Relaxed structures: BiPd

The crystal structure of BiPd was changed from Cmc21 to P21, P63/mmc or CuPt type. The composition was held, and the atoms and the lattice relaxed within each structure's symmetry.

BiPd (P21/c), relaxed in PBE (Quantum ESPRESSO):
{"group": "P2_1/c", "cell": {"a": 5.72, "b": 10.826, "c": 5.752, "beta": 100.86}, "sites": [["Bi", "4e", 0.116, 0.1387, 0.9085], ["Bi", "4e", 0.3533, 0.6443, 0.1466], ["Pd", "4e", 0.1673, 0.0888, 0.428], ["Pd", "4e", 0.4035, 0.5811, 0.6614]]}

BiPd (P63/mmc), relaxed in PBE (Quantum ESPRESSO):
{"group": "P6_3/mmc", "cell": {"a": 4.318, "c": 5.744}, "sites": [["Bi", "2c", "1/3", "2/3", 0.25], ["Pd", "2a", 0, 0, 0]]}

BiPd (R-3m), unstable to distortion according to a learned potential, relaxed in PBE (Quantum ESPRESSO):
{"group": "R-3m", "cell": {"a": 3.552, "c": 12.374}, "sites": [["Bi", "3a", 0, 0, 0], ["Pd", "3b", 0, 0, 0.5]]}
